Relaxed structures: Ba2Ag3ZnAl4

One point defect at a time was put into Ba2Ag3ZnAl4: Ag-on-Al antisite (site 1 of 3); Ba vacancy. The perfect cell has 40 atoms. Its lattice was held, and the atoms relaxed.

Ba2Ag3ZnAl4 (P-4m2), relaxed in PBEsol:
{"group": "P-4m2", "cell": {"a": 4.542, "c": 10.959}, "sites": [["Ag", "1a", 0, 0, 0], ["Ag", "2g", 0, 0.5, 0.6276], ["Al", "1c", 0.5, 0.5, 0.5], ["Al", "1d", 0, 0, 0.5], ["Al", "2g", 0, 0.5, 0.8761], ["Ba", "2g", 0, 0.5, 0.2468], ["Zn", "1b", 0.5, 0.5, 0]]}

A neutral Ag-on-Al antisite (site 1 of 3) in Ba2Ag3ZnAl4 (P-4m2), 40-atom cell, relaxed in PBEsol:
{"group": "I-4m2", "cell": {"a": 9.084, "c": 21.918}, "sites": [["Ag", "2c", 0, 0.5, 0.25], ["Ag", "8g", 0.2477, 0.2477, 0.5], ["Ag", "8i", 0, 0.2377, 0.1842], ["Ag", "8i", 0, 0.2506, 0.6854], ["Al", "2d", 0, 0.5, 0.75], ["Al", "4e", 0, 0, 0.2526], ["Al", "8h", 0.2486, 0.2514, 0.75], ["Al", "8i", 0, 0.248, 0.5619], ["Al", "8i", 0, 0.2497, 0.0597], ["Ba", "8i", 0, 0.2515, 0.8774], ["Ba", "8i", 0, 0.2551, 0.3753], ["Zn", "2a", 0, 0, 0], ["Zn", "2b", 0, 0, 0.5], ["Zn", "4f", 0, 0.5, 0.5005]]}

A neutral Ag-on-Al antisite (site 1 of 3) in Ba2Ag3ZnAl4 (P-4m2), 40-atom cell, relaxed in r2SCAN:
{"group": "I-4m2", "cell": {"a": 9.158, "c": 22.393}, "sites": [["Ag", "2c", 0, 0.5, 0.25], ["Ag", "8g", 0.2476, 0.2476, 0.5], ["Ag", "8i", 0, 0.2368, 0.1854], ["Ag", "8i", 0, 0.2512, 0.6848], ["Al", "2d", 0, 0.5, 0.75], ["Al", "4e", 0, 0, 0.2532], ["Al", "8h", 0.2452, 0.2548, 0.75], ["Al", "8i", 0, 0.2478, 0.56], ["Al", "8i", 0, 0.25, 0.058], ["Ba", "8i", 0, 0.2508, 0.8778], ["Ba", "8i", 0, 0.255, 0.3753], ["Zn", "2a", 0, 0, 0], ["Zn", "2b", 0, 0, 0.5], ["Zn", "4f", 0, 0.5, 0.5002]]}

A neutral Ba vacancy in Ba2Ag3ZnAl4 (P-4m2), 40-atom cell, relaxed in PBEsol:
39
Lattice="0 9.084 0 -9.084 0 0 4.542 4.542 10.9591" pbc="T T T"
Ag 0 0.224 0.039
Ag 0 4.318 0.039
Ag -4.542 4.642 0.035
Zn -6.681 6.813 0.045
Zn -2.403 6.813 0.045
Ag -4.542 8.984 0.035
Al -6.842 4.508 1.376
Al -2.242 4.508 1.376
Al -6.842 9.118 1.376
Al -2.242 9.118 1.376
Ba -4.542 2.271 2.615
Ba 0 6.813 2.621
Ba -4.542 6.813 2.804
Ag -6.837 4.523 4.057
Ag -2.247 4.523 4.057
Ag -6.837 9.103 4.057
Ag -2.247 9.103 4.057
Al -6.81 2.271 5.433
Al -2.274 2.271 5.433
Al -4.542 4.443 5.451
Al 0 4.556 5.452
Al -2.159 6.813 5.46
Al 2.159 6.813 5.46
Al 0 9.07 5.452
Al -4.542 9.183 5.451
Ag -4.542 6.813 6.675
Ag 0 11.355 6.829
Ag 0 6.813 7.008
Ag -4.542 11.355 6.98
Ba -2.277 4.521 8.259
Ba 2.277 4.521 8.259
Ba -2.277 9.105 8.259
Ba 2.277 9.105 8.259
Al -4.542 6.813 9.331
Al 0 11.355 9.525
Al 0 6.813 9.796
Al -4.542 11.355 9.878
Zn -2.483 6.813 10.948
Zn 2.483 6.813 10.948
